Crystal record: PbSi3C4 (Cm)

This crystal was built from SnSi3C4 (Cm; itself made from SiC by substitution) by replacing Sn by Pb.

Method
The geometry is from PBEsol (VASP, 520 eV cutoff) under symmetry constraints. Single-point runs followed with the hybrid HSE06@PBE (GPAW). Values from the machine-learned potential PET-MAD-S 1.6 follow a separate relaxation.

Computing times, on virtual CPUs of a shared server
Method | k-points | One run
PBEsol (VASP) | 8×5×8 | not given
r2SCAN (VASP) | 8×5×8 | not given
HSE06@PBE (GPAW) | 5×3×5 | 4.5 min on 2 CPUs
PET-MAD-S 1.6 | n/a | under 1 s on 1 CPU
One run is the wall time to compute the 8-atom cell from scratch, at fixed geometry with those k-points, plus any analysis of its bands, orbitals and charges, which differs between methods.

The HSE06@PBE k-mesh misses a band edge, which was reached by a step of 0.29 eV along the PBEsol bands. Spin-orbit coupling is left out of the properties listed below, though the crystal holds Pb. The formation energy's elemental references include diamond-cubic C.

Properties
Band gap (eV): PBEsol gives 1.46, HSE06@PBE gives 2.42
Formation energy (eV/atom): PBEsol gives 0.326, PET-MAD-S 1.6 gives 0.326
Volume per atom (Å³): PBEsol gives 12.04, PET-MAD-S 1.6 gives 12.21
Bulk modulus (GPa): PET-MAD-S 1.6 gives 177

In PBEsol the gap is indirect; the valence edge is mainly C p; the conduction edge is mainly Pb s, C p and C s.

Stability
At 0 K, PBEsol finds no imaginary vibration at the zone centre. In PBEsol it is unstable against its elements.

Structure
data_PbSi3C4
_symmetry_space_group_name_H-M 'Cm'
_symmetry_Int_Tables_number 8
_cell_length_a 12.001
_cell_length_b 3.218
_cell_length_c 5.606
_cell_angle_alpha 90
_cell_angle_beta 117.17
_cell_angle_gamma 90
loop_
_atom_site_label
_atom_site_fract_x
_atom_site_fract_y
_atom_site_fract_z
C1 0.0811 0 0.4482
C2 0.8153 0 0.4773
C3 0.5642 0 0.8673
C4 0.2923 0 0.9609
Si1 0.2544 0 0.588
Si2 0.7424 0 0.0728
Si3 0.0033 0 0.6662
Pb1 0.497 0 0.1694